Crystal record: Al5P3As2 (Imm2)

Al5P3As2 was built from In5P3As2 (Imm2; itself made from InP by substitution) by replacing In by Al.

Method
PBEsol: plane-wave DFT, gave the structure
PBE0+D4: hybrid DFT, at the PBEsol geometry
PET-OMAD-S+D3(BJ): machine-learned potential, relaxed for itself

Computing times, on virtual CPUs of a shared Intel Xeon (Granite Rapids) server
Method | k-points | One run
PBEsol | 6×6×6 | 1.9 min on 1 CPU
r2SCAN | 6×6×6 | 43 s on 1 CPU
PBE0+D4 | 3×3×3 | 2.9 min on 1 CPU
PET-OMAD-S+D3(BJ) | n/a | under 1 s on 1 CPU
One run is the wall time to compute the 10-atom cell from scratch, at fixed geometry with those k-points, plus any analysis of its bands, orbitals and charges, which differs between methods.

The PBE0+D4 k-mesh misses a band edge, which was reached by a step of 0.15 eV along the PBEsol bands. The formation energy's elemental references include orthorhombic P.

Structure
Orthorhombic, Imm2 (No. 44), with a = 3.927 Å, b = 19.633 Å, c = 5.544 Å
P 4d (0, 0.0970, 0.750), 2b (1/2, 0, 0.250)
As 4d (0, 0.3015, 0.750)
Al 4d (0, 0.1967, 0.990), 4d (0, 0.4032, 0.006), 2a (0, 0, 0.006)

Stability
At 0 K, PBEsol finds no imaginary vibration at the zone centre.

Properties
Band gap (eV): PBEsol gives 1.20, PBE0+D4 gives 2.71
Formation energy (eV/atom): PBEsol gives −0.518, PET-OMAD-S+D3(BJ) gives −0.447
Volume per atom (Å³): PBEsol gives 21.37, PET-OMAD-S+D3(BJ) gives 20.83
Bulk modulus (GPa): PBEsol gives 81, PET-OMAD-S+D3(BJ) gives 81

In PBEsol the gap is direct; the valence edge is mainly As p. r2SCAN in a DFT program disagrees on the formation energy, giving −0.698 eV/atom.